Relaxed structures: ScGe2SbTe5

Biaxial strain was applied to ScGe2SbTe5 in the (0001) plane. Positive strain is tensile. Indices refer to the conventional cell of the ordered crystal (P3m1). The atoms and the rest of the lattice relaxed, so that the only stress is the imposed one.

ScGe2SbTe5 (P3m1), -2.4% biaxial strain in the (0001) plane, relaxed in rev-vdW-DF2 (VASP):
{"group": "P3m1", "cell": {"a": 4.113, "c": 17.39}, "sites": [["Ge", "1b", "1/3", "2/3", 0.1032], ["Ge", "1c", "2/3", "1/3", 0.8983], ["Sb", "1a", 0, 0, 0.3246], ["Sc", "1a", 0, 0, 0.6822], ["Te", "1a", 0, 0, 0.9929], ["Te", "1b", "1/3", "2/3", 0.4256], ["Te", "1b", "1/3", "2/3", 0.7867], ["Te", "1c", "2/3", "1/3", 0.1967], ["Te", "1c", "2/3", "1/3", 0.5899]]}

ScGe2SbTe5 (P3m1), -1.2% biaxial strain in the (0001) plane, relaxed in rev-vdW-DF2 (VASP):
{"group": "P3m1", "cell": {"a": 4.164, "c": 17.227}, "sites": [["Ge", "1b", "1/3", "2/3", 0.1033], ["Ge", "1c", "2/3", "1/3", 0.8986], ["Sb", "1a", 0, 0, 0.3243], ["Sc", "1a", 0, 0, 0.6822], ["Te", "1a", 0, 0, 0.993], ["Te", "1b", "1/3", "2/3", 0.4249], ["Te", "1b", "1/3", "2/3", 0.7867], ["Te", "1c", "2/3", "1/3", 0.1967], ["Te", "1c", "2/3", "1/3", 0.5905]]}

ScGe2SbTe5 (P3m1), +1.2% biaxial strain in the (0001) plane, relaxed in rev-vdW-DF2 (VASP):
{"group": "P3m1", "cell": {"a": 4.265, "c": 16.897}, "sites": [["Ge", "1b", "1/3", "2/3", 0.1037], ["Ge", "1c", "2/3", "1/3", 0.8992], ["Sb", "1a", 0, 0, 0.3238], ["Sc", "1a", 0, 0, 0.6819], ["Te", "1a", 0, 0, 0.993], ["Te", "1b", "1/3", "2/3", 0.4238], ["Te", "1b", "1/3", "2/3", 0.7862], ["Te", "1c", "2/3", "1/3", 0.1968], ["Te", "1c", "2/3", "1/3", 0.5915]]}

ScGe2SbTe5 (P3m1), +2.4% biaxial strain in the (0001) plane, relaxed in rev-vdW-DF2 (VASP):
{"group": "P3m1", "cell": {"a": 4.315, "c": 16.728}, "sites": [["Ge", "1b", "1/3", "2/3", 0.1039], ["Ge", "1c", "2/3", "1/3", 0.8994], ["Sb", "1a", 0, 0, 0.3238], ["Sc", "1a", 0, 0, 0.6817], ["Te", "1a", 0, 0, 0.993], ["Te", "1b", "1/3", "2/3", 0.4234], ["Te", "1b", "1/3", "2/3", 0.7859], ["Te", "1c", "2/3", "1/3", 0.1969], ["Te", "1c", "2/3", "1/3", 0.592]]}

ScGe2SbTe5 (P3m1), +2.4% biaxial strain in the (0001) plane, other dimensions held, relaxed in rev-vdW-DF2 (VASP):
{"group": "P3m1", "cell": {"a": 4.315, "c": 17.061}, "sites": [["Ge", "1b", "1/3", "2/3", 0.1029], ["Ge", "1c", "2/3", "1/3", 0.8997], ["Sb", "1a", 0, 0, 0.3214], ["Sc", "1a", 0, 0, 0.6838], ["Te", "1a", 0, 0, 0.9932], ["Te", "1b", "1/3", "2/3", 0.4198], ["Te", "1b", "1/3", "2/3", 0.7879], ["Te", "1c", "2/3", "1/3", 0.1957], ["Te", "1c", "2/3", "1/3", 0.5957]]}
